Relaxed structures: InN

Films of InN with (001) faces were cut to different thicknesses. Each has the bulk's composition, and bare surfaces. The in-plane lattice was held at the bulk's, and all atoms relaxed.

The (001) surface of InN (Fm-3m), 4.7 Å film, relaxed in PBE (VASP):
4
Lattice="3.3293 0 0 0 3.3293 0 0 0 15.3541" pbc="T T F"
N 0 0 6.506
In 1.665 1.665 6.528
In 0 0 8.826
N 1.665 1.665 8.848

The (001) surface of InN (Fm-3m), 7.1 Å film, relaxed in PBE (VASP):
6
Lattice="3.3293 0 0 0 3.3293 0 0 0 17.7082" pbc="T T F"
N 0 0 6.519
In 1.665 1.665 6.521
In 0 0 8.854
N 1.665 1.665 8.854
N 0 0 11.189
In 1.665 1.665 11.188

The (001) surface of InN (Fm-3m), 9.4 Å film, relaxed in PBE (VASP):
8
Lattice="3.3293 0 0 0 3.3293 0 0 0 20.0624" pbc="T T F"
N 0 0 6.516
In 1.665 1.665 6.525
In 0 0 8.85
N 1.665 1.665 8.856
N 0 0 11.207
In 1.665 1.665 11.213
In 0 0 13.537
N 1.665 1.665 13.546

The (001) surface of InN (Fm-3m), 11.8 Å film, relaxed in PBE (VASP):
10
Lattice="3.3293 0 0 0 3.3293 0 0 0 22.4165" pbc="T T F"
N 0 0 6.515
In 1.665 1.665 6.522
In 0 0 8.848
N 1.665 1.665 8.855
N 0 0 11.208
In 1.665 1.665 11.208
In 0 0 13.568
N 1.665 1.665 13.562
N 0 0 15.901
In 1.665 1.665 15.894
